Relaxed structures: SnSi2Ge3

Superlattices of SnSi2Ge3 and PbSi2Ge3 were built with (001) interfaces. Each has n planes of Sn and then n of Pb, and n was varied. Each stands free: its atoms and lattice relaxed, so the two kinds of layer share one in-plane lattice. The two pure crystals are given unstrained, in the same structure.

SnPbSi4Ge6 (Pmm2), 2 + 2 superlattice, relaxed in PBEsol (GPAW):
{"group": "Pmm2", "cell": {"a": 4.059, "b": 12.229, "c": 11.519}, "sites": [["Ge", "1b", 0, 0.5, 0.3988], ["Ge", "1b", 0, 0.5, 0.8895], ["Ge", "1c", 0.5, 0, 0.1426], ["Ge", "1c", 0.5, 0, 0.6457], ["Ge", "2g", 0, 0.1768, 0.8684], ["Ge", "2g", 0, 0.1821, 0.3641], ["Ge", "2h", 0.5, 0.3205, 0.1135], ["Ge", "2h", 0.5, 0.3207, 0.6189], ["Pb", "1a", 0, 0, 0.4967], ["Pb", "1d", 0.5, 0.5, 0.2497], ["Si", "2g", 0, 0.3303, 0.502], ["Si", "2g", 0, 0.3315, 0.9976], ["Si", "2h", 0.5, 0.1682, 0.7518], ["Si", "2h", 0.5, 0.1699, 0.2478], ["Sn", "1a", 0, 0, 0.0008], ["Sn", "1d", 0.5, 0.5, 0.748]]}
